Relaxed structures: Y2I3

One point defect at a time was put into Y2I3: Y vacancy (9-fold site); I vacancy (site 3 of 3). The perfect cell has 30 atoms. Its lattice was held, and the atoms relaxed.

Y2I3 (C2/m), relaxed in r2SCAN+D3(BJ):
{"group": "C2/m", "cell": {"a": 18.739, "b": 4.069, "c": 10.916, "beta": 110.06}, "sites": [["I", "4i", 0.0819, 0.5, 0.2469], ["I", "4i", 0.1431, 0, 0.963], ["I", "4i", 0.2048, 0.5, 0.6325], ["Y", "4i", 0.0784, 0.5, 0.7477], ["Y", "4i", 0.0799, 0, 0.4656]]}

Y2I3 (C2/m), relaxed in rVV10:
{"group": "C2/m", "cell": {"a": 18.606, "b": 4.09, "c": 10.842, "beta": 110.1}, "sites": [["I", "4i", 0.082, 0.5, 0.2406], ["I", "4i", 0.1454, 0, 0.9683], ["I", "4i", 0.2086, 0.5, 0.634], ["Y", "4i", 0.0794, 0.5, 0.7486], ["Y", "4i", 0.0808, 0, 0.4642]]}

A neutral Y vacancy (9-fold site) in Y2I3 (C2/m), 30-atom cell, spin-polarized, relaxed in r2SCAN+D3(BJ):
29
Lattice="-3.7891 0 10.237 -9.3693 -6.1037 -0.0417 9.3693 -6.1037 0.0417" pbc="T T T"
I -2.865 -8.138 0.425
I -2.893 -4.077 0.415
I 6.476 -6.096 0.456
I 0.567 -10.177 2.526
I 0.567 -6.1 2.526
I 0.595 -2.035 2.539
Y -2.373 -10.189 2.597
Y -2.373 -6.088 2.597
Y -2.427 -2.035 2.586
I -5.224 -6.112 3.727
I 4.154 -8.138 3.797
I 4.145 -4.061 3.769
Y -9.559 -6.043 4.712
Y -0.189 -4.13 4.753
Y -3.587 -8.138 5.477
Y 5.831 -6.079 5.509
Y -3.539 -4.094 5.467
I -7.922 -8.138 6.434
I 1.431 -6.083 6.517
I -7.938 -4.09 6.476
Y -1.318 -10.189 7.621
Y -1.318 -6.087 7.621
Y -1.352 -2.035 7.648
I -4.367 -10.164 7.723
I -4.367 -6.113 7.723
I -4.371 -2.035 7.707
I -0.984 -8.138 9.812
I -10.381 -6.099 9.798
I -1.012 -4.074 9.839

A neutral Y vacancy (9-fold site) in Y2I3 (C2/m), 30-atom cell, spin-polarized, relaxed in rVV10:
29
Lattice="-3.7663 0 10.1665 -9.3028 -6.1344 -0.0377 9.3028 -6.1344 0.0377" pbc="T T T"
I -2.872 -8.179 0.362
I 6.415 -6.127 0.4
I -2.888 -4.097 0.363
I 0.596 -10.207 2.464
I 0.596 -6.151 2.464
I 0.618 -2.045 2.457
Y -2.363 -10.232 2.569
Y -2.363 -6.126 2.569
Y -2.421 -2.045 2.568
I 4.06 -8.179 3.749
I -5.254 -6.139 3.675
I 4.049 -4.085 3.713
Y -9.468 -6.077 4.668
Y -0.166 -4.147 4.705
Y -3.541 -4.113 5.445
Y -3.619 -8.179 5.461
Y 5.761 -6.111 5.482
I -7.799 -8.179 6.408
I -7.821 -4.09 6.431
I 1.481 -6.134 6.469
Y -1.292 -10.234 7.574
Y -1.292 -6.124 7.574
Y -1.33 -2.045 7.593
I -4.366 -10.218 7.743
I -4.366 -6.14 7.743
I -4.367 -2.045 7.721
I -0.964 -8.179 9.803
I -10.289 -6.13 9.78
I -0.986 -4.094 9.817

A neutral I vacancy (site 3 of 3) in Y2I3 (C2/m), 30-atom cell, spin-polarized, relaxed in r2SCAN+D3(BJ):
29
Lattice="-3.7891 0 10.237 -9.3693 -6.1037 -0.0417 9.3693 -6.1037 0.0417" pbc="T T T"
I -2.837 -8.138 0.376
I 6.579 -6.11 0.396
I -2.79 -4.063 0.355
I 0.598 -10.157 2.535
I 0.598 -6.119 2.535
I 0.634 -2.035 2.531
Y -2.43 -10.178 2.584
Y -2.43 -6.099 2.584
Y -2.385 -2.035 2.564
I 4.161 -8.138 3.849
I -5.232 -6.086 3.752
I 4.137 -4.087 3.794
Y -9.584 -6.104 4.723
Y -0.297 -8.138 4.783
Y -0.214 -4.068 4.765
Y -3.452 -4.024 5.442
Y -3.557 -8.138 5.474
Y 5.917 -6.148 5.484
I -7.949 -8.138 6.491
I 1.443 -6.12 6.507
I -7.926 -4.052 6.465
Y -1.441 -2.035 7.596
I -4.398 -10.246 7.688
Y -1.374 -10.182 7.654
Y -1.374 -6.095 7.654
I -4.398 -6.031 7.688
I -10.418 -6.13 9.809
I -0.956 -8.138 9.858
I -1.048 -4.043 9.851

A neutral I vacancy (site 3 of 3) in Y2I3 (C2/m), 30-atom cell, spin-polarized, relaxed in rVV10:
29
Lattice="-3.7663 0 10.1665 -9.3028 -6.1344 -0.0377 9.3028 -6.1344 0.0377" pbc="T T T"
I -2.835 -8.179 0.325
I 6.524 -6.141 0.331
I -2.779 -4.083 0.293
I 0.61 -10.21 2.457
I 0.61 -6.149 2.457
Y -2.385 -2.045 2.529
I 0.651 -2.045 2.457
Y -2.438 -10.232 2.561
Y -2.438 -6.126 2.561
I -5.269 -6.116 3.718
I 4.064 -8.179 3.782
I 4.034 -4.108 3.755
Y -0.278 -8.179 4.738
Y -9.497 -6.135 4.686
Y -0.194 -4.088 4.724
Y -3.457 -4.034 5.422
Y -3.562 -8.179 5.455
Y 5.845 -6.19 5.46
I -7.808 -4.069 6.442
I -7.837 -8.179 6.47
I 1.494 -6.155 6.48
Y -1.353 -10.232 7.614
Y -1.353 -6.127 7.614
Y -1.426 -2.045 7.564
I -4.395 -10.295 7.698
I -4.395 -6.064 7.698
I -0.926 -8.179 9.847
I -10.309 -6.158 9.804
I -1.006 -4.066 9.841
